Relaxed structures from a DFT study of Cl on Se's site in MoSe2 (P63/mmc)

They can include metastable forms and reference structures, such as a clean host or a free molecule. Learned potentials proposed many of the starting structures, and made any amorphous part.

A periodic cell (ClMo18Se35, charge -1, net moment 2 μB), relaxed in DD-RSH-CAM:
54
Lattice="9.916 0 0 4.958 8.5875 0 0 0 13.0926" pbc="T T T"
Se 1.655 0.95 1.633
Se 4.96 0.951 1.636
Se 8.265 0.952 1.632
Se 3.305 3.815 1.635
Se 6.613 3.814 1.637
Se 9.918 3.816 1.635
Se 4.959 6.678 1.638
Se 8.266 6.677 1.637
Se 11.571 6.677 1.636
Mo 3.302 1.903 3.273
Mo 6.611 1.901 3.273
Mo 9.913 1.9 3.269
Mo 4.954 4.762 3.275
Mo 8.261 4.765 3.275
Mo 11.567 4.765 3.275
Mo 6.61 7.627 3.274
Mo 9.914 7.626 3.275
Mo 13.218 7.63 3.274
Se 1.654 0.953 4.909
Se 4.96 0.952 4.912
Se 8.268 0.954 4.911
Se 3.305 3.812 4.913
Se 6.614 3.812 4.911
Se 9.918 3.811 4.911
Se 4.959 6.677 4.911
Se 8.266 6.677 4.912
Se 11.572 6.678 4.914
Se 3.302 1.903 8.19
Se 6.616 1.906 8.179
Cl 9.922 1.903 8.218
Se 4.961 4.771 8.167
Se 8.241 4.775 8.158
Se 11.569 4.768 8.186
Se 6.606 7.605 8.155
Se 9.913 7.626 8.181
Se 13.227 7.633 8.177
Mo 1.705 0.873 9.834
Mo 8.234 0.932 9.827
Mo 4.967 0.955 9.804
Mo 3.335 3.833 9.807
Mo 6.606 3.831 9.809
Mo 9.884 3.907 9.836
Mo 4.972 6.668 9.811
Mo 8.251 6.672 9.807
Mo 11.578 6.682 9.806
Se 3.313 1.91 11.444
Se 6.61 1.906 11.449
Se 9.933 1.919 11.429
Se 11.583 4.774 11.448
Se 9.915 7.628 11.436
Se 4.961 4.769 11.456
Se 8.238 4.786 11.466
Se 6.616 7.601 11.469
Se 13.223 7.629 11.452

A periodic cell (ClMo18Se35, net moment 1 μB), relaxed in DD-RSH-CAM:
54
Lattice="9.916 0 0 4.958 8.5875 0 0 0 13.0926" pbc="T T T"
Se 1.656 0.952 1.636
Se 4.961 0.952 1.638
Se 8.265 0.951 1.636
Se 3.307 3.814 1.638
Se 6.613 3.814 1.638
Se 9.918 3.816 1.636
Se 4.961 6.677 1.638
Se 8.266 6.678 1.639
Se 11.57 6.677 1.639
Mo 3.304 1.902 3.274
Mo 6.609 1.901 3.275
Mo 9.914 1.902 3.27
Mo 4.956 4.764 3.275
Mo 8.261 4.764 3.275
Mo 11.566 4.763 3.275
Mo 6.609 7.627 3.274
Mo 9.914 7.627 3.276
Mo 13.22 7.627 3.275
Se 1.654 0.953 4.908
Se 4.961 0.952 4.912
Se 8.269 0.953 4.909
Se 3.308 3.814 4.911
Se 6.614 3.813 4.911
Se 9.918 3.812 4.909
Se 4.961 6.676 4.91
Se 8.265 6.677 4.911
Se 11.572 6.676 4.912
Se 3.306 1.901 8.178
Se 6.618 1.901 8.19
Cl 9.908 1.889 8.244
Se 4.956 4.774 8.177
Se 8.266 4.773 8.181
Se 11.579 4.76 8.168
Se 6.606 7.631 8.172
Se 9.923 7.622 8.17
Se 13.224 7.608 8.152
Mo 4.962 0.947 9.802
Mo 8.248 0.878 9.823
Mo 1.656 0.951 9.807
Mo 3.315 3.81 9.812
Mo 6.606 3.831 9.813
Mo 9.943 3.879 9.839
Mo 4.958 6.691 9.813
Mo 8.268 6.686 9.806
Mo 11.586 6.67 9.803
Se 3.299 1.889 11.441
Se 6.61 1.903 11.441
Se 9.893 1.919 11.439
Se 6.617 7.645 11.443
Se 9.921 7.625 11.44
Se 4.957 4.774 11.451
Se 8.251 4.785 11.455
Se 11.58 4.775 11.466
Se 13.212 7.613 11.473
